Relaxed structures: Ba2AuN

The crystal structure of Ba2AuN was changed from R-3m to Cmcm or R3m. The composition was held, and the atoms and the lattice relaxed within each structure's symmetry.

Ba2AuN (R-3m), relaxed in PBEsol (VASP):
{"group": "R-3m", "cell": {"a": 3.991, "c": 23.335}, "sites": [["Au", "3a", 0, 0, 0], ["Ba", "6c", 0, 0, 0.2303], ["N", "3b", 0, 0, 0.5]]}

Ba2AuN (R-3m), relaxed in MS-B86bl (VASP):
{"group": "R-3m", "cell": {"a": 4.086, "c": 23.891}, "sites": [["Au", "3a", 0, 0, 0], ["Ba", "6c", 0, 0, 0.229], ["N", "3b", 0, 0, 0.5]]}

Ba2AuN (R-3m), relaxed in B1WC (VASP):
{"group": "R-3m", "cell": {"a": 3.986, "c": 23.539}, "sites": [["Au", "3a", 0, 0, 0], ["Ba", "6c", 0, 0, 0.2294], ["N", "3b", 0, 0, 0.5]]}

Ba2AuN (Cmcm), relaxed in PBEsol (VASP):
{"group": "Cmcm", "cell": {"a": 3.841, "b": 19.716, "c": 5.495}, "sites": [["Au", "4c", 0, 0.4599, 0.75], ["Ba", "4c", 0, 0.0967, 0.75], ["Ba", "4c", 0, 0.2883, 0.75], ["N", "4c", 0, 0.3075, 0.25]]}

Ba2AuN (Cmcm), relaxed in MS-B86bl (VASP):
{"group": "Cmcm", "cell": {"a": 3.919, "b": 20.067, "c": 5.669}, "sites": [["Au", "4c", 0, 0.4592, 0.75], ["Ba", "4c", 0, 0.0982, 0.75], ["Ba", "4c", 0, 0.2865, 0.75], ["N", "4c", 0, 0.3072, 0.25]]}

Ba2AuN (R3m), relaxed in PBEsol (VASP):
{"group": "R3m", "cell": {"a": 3.973, "c": 23.42}, "sites": [["Au", "3a", 0, 0, 0.5628], ["Ba", "3a", 0, 0, 0.793], ["Ba", "3a", 0, 0, 0.9991], ["N", "3a", 0, 0, 0.3957]]}

Ba2AuN (R3m), relaxed in MS-B86bl (VASP):
{"group": "R3m", "cell": {"a": 4.071, "c": 23.965}, "sites": [["Au", "3a", 0, 0, 0.5626], ["Ba", "3a", 0, 0, 0.0003], ["Ba", "3a", 0, 0, 0.7916], ["N", "3a", 0, 0, 0.3959]]}

Ba2AuN (R3m), relaxed in B1WC (VASP):
{"group": "R3m", "cell": {"a": 3.969, "c": 23.627}, "sites": [["Au", "3a", 0, 0, 0.4374], ["Ba", "3a", 0, 0, 0], ["Ba", "3a", 0, 0, 0.2079], ["N", "3a", 0, 0, 0.6042]]}
